Relaxed structures: GeS2

In GeS2, every S atom was replaced by O, Se or Te. Each began in the structure of GeS2, and the atoms and the lattice relaxed within its symmetry.

GeS2 (I-42d), relaxed in SOGGA (VASP):
{"group": "I-42d", "cell": {"a": 5.545, "c": 8.949}, "sites": [["Ge", "4a", 0, 0, 0], ["S", "8d", 0.2399, 0.75, 0.125]]}

GeS2 (I-42d), relaxed in B3PW91 (VASP):
{"group": "I-42d", "cell": {"a": 5.759, "c": 9.036}, "sites": [["Ge", "4a", 0, 0, 0], ["S", "8d", 0.2209, 0.75, 0.125]]}

GeS2 (I-42d), relaxed in WC (SIESTA):
{"group": "I-42d", "cell": {"a": 5.448, "c": 9.365}, "sites": [["Ge", "4a", 0, 0, 0], ["S", "8d", 0.2483, 0.75, 0.625]]}

GeO2 (I-42d), relaxed in B3PW91 (VASP):
{"group": "I-42d", "cell": {"a": 5.152, "c": 7.605}, "sites": [["Ge", "4a", 0, 0, 0], ["O", "8d", 0.1338, 0.75, 0.125]]}

GeSe2 (I-42d), relaxed in B3PW91 (VASP):
{"group": "I-42d", "cell": {"a": 6.045, "c": 9.557}, "sites": [["Ge", "4a", 0, 0, 0], ["Se", "8d", 0.2299, 0.75, 0.125]]}

GeTe2 (I-42d), relaxed in SOGGA (VASP):
{"group": "I-42d", "cell": {"a": 5.725, "c": 11.148}, "sites": [["Ge", "4a", 0, 0, 0], ["Te", "8d", 0.2065, 0.75, 0.625]]}

GeTe2 (I-42d), relaxed in WC (SIESTA):
{"group": "I-42d", "cell": {"a": 5.773, "c": 11.379}, "sites": [["Ge", "4a", 0, 0, 0], ["Te", "8d", 0.2031, 0.75, 0.625]]}

GeSe2 (I-42d), held on the lattice of GeS2, relaxed in PBEsol (VASP):
{"group": "I-42d", "cell": {"a": 5.579, "c": 9.01}, "sites": [["Ge", "4a", 0, 0, 0], ["Se", "8d", 0.2271, 0.75, 0.625]]}

GeSe2 (I-42d), held on the lattice of GeS2, relaxed in B3PW91 (VASP):
{"group": "I-42d", "cell": {"a": 5.759, "c": 9.036}, "sites": [["Ge", "4a", 0, 0, 0], ["Se", "8d", 0.2449, 0.75, 0.625]]}

GeSe2 (I-42d), held on the lattice of GeS2, relaxed in HSE06 (VASP):
{"group": "I-42d", "cell": {"a": 5.72, "c": 9.026}, "sites": [["Ge", "4a", 0, 0, 0], ["Se", "8d", 0.2433, 0.75, 0.625]]}
